Trigonal Ir2Co3AgAl6 from first principles

Ir2Co3AgAl6 was derived from Ru2Co3AgAl6 (P-3m1; itself made from RuCoAl2 by substitution) by replacing Ru by Ir.

Structure relaxed by PBE in the program Quantum ESPRESSO. Relaxed separately: the machine-learned potential PET-OMat-S.

Computing times, on virtual CPUs of a shared server
Method | k-points | One run
PBE (Quantum ESPRESSO) | 8×8×3 | 1.7 min on 8 CPUs
SCAN (VASP) | 8×8×3 | not given
PET-OMat-S | n/a | under 1 s on 1 CPU
One run is the wall time to compute the 12-atom cell from scratch, at fixed geometry with those k-points, plus any analysis of its bands, orbitals and charges, which differs between methods.

The density of states is a broadened average over interpolated bands, and can be 20% or more from the value at the Fermi level itself. The properties listed below are for a state with no moment on Co.

Trigonal, P-3m1 (No. 164), with a = 4.195 Å, c = 10.368 Å
Al 2d (2/3, 1/3, 0.4092), 2c (0, 0, 0.2436), 2d (1/3, 2/3, 0.0823)
Co 2d (1/3, 2/3, 0.3249), 1a (0, 0, 0)
Ir 2d (2/3, 1/3, 0.1632)
Ag 1b (0, 0, 1/2)

Method | Formation energy (eV/atom) | Volume per atom (Å³) | Bulk modulus (GPa) | Density of states within 0.4 eV of E_F (states/eV per atom)
PBE | −0.547 | 13.17 | n/a | 0.45
PET-OMat-S | −0.578 | 13.17 | 167 | n/a

It has no band gap in PBE.

At 0 K, PET-OMat-S finds no imaginary vibration in a supercell of 48 atoms.